Relaxed structures: Li2HfWO6

In Li2HfWO6, one Li atom in 8 (3-fold site) was replaced by Ni or Pb. All runs used one cell of 40 atoms, in which the atoms and the lattice relaxed.

Ni substituting for Li (3-fold site) in Li2HfWO6 (R3), 1 in 8, spin-polarized, relaxed in PBE (VASP):
{"group": "R3", "cell": {"a": 10.423, "c": 13.99}, "sites": [["Hf", "3a", 0, 0, 0.5028], ["Hf", "9b", 0.0007, 0.5, 0.5014], ["Li", "3a", 0, 0, 0.2122], ["Li", "9b", 0.0032, 0.5025, 0.7228], ["Li", "9b", 0.1661, 0.8319, 0.5534], ["Ni", "3a", 0, 0, 0.704], ["O", "9b", 0.0023, 0.8118, 0.2653], ["O", "9b", 0.0036, 0.3135, 0.2655], ["O", "9b", 0.0218, 0.8573, 0.9343], ["O", "9b", 0.0244, 0.1777, 0.4266], ["O", "9b", 0.0269, 0.6793, 0.4278], ["O", "9b", 0.1547, 0.4773, 0.4272], ["O", "9b", 0.155, 0.0149, 0.0948], ["O", "9b", 0.1684, 0.1467, 0.5997], ["W", "3a", 0, 0, 0.0043], ["W", "9b", 0.0052, 0.5025, 0.0051]]}

Pb substituting for Li (3-fold site) in Li2HfWO6 (R3), 1 in 8, spin-polarized, relaxed in PBE (VASP):
{"group": "R3", "cell": {"a": 10.719, "c": 13.896}, "sites": [["Hf", "3a", 0, 0, 0.5084], ["Hf", "9b", 0.1671, 0.8233, 0.8355], ["Li", "3a", 0, 0, 0.2201], ["Li", "9b", 0.1608, 0.3389, 0.5515], ["Li", "9b", 0.1622, 0.3362, 0.0609], ["O", "9b", 0.0041, 0.8178, 0.2623], ["O", "9b", 0.0251, 0.8639, 0.9214], ["O", "9b", 0.0292, 0.1697, 0.4282], ["O", "9b", 0.0296, 0.679, 0.4241], ["O", "9b", 0.0366, 0.3686, 0.9313], ["O", "9b", 0.1189, 0.4405, 0.4287], ["O", "9b", 0.1539, 0.0194, 0.0866], ["O", "9b", 0.1766, 0.1377, 0.6021], ["Pb", "3a", 0, 0, 0.7523], ["W", "3a", 0, 0, 0.0014], ["W", "9b", 0.0126, 0.5043, 0.005]]}
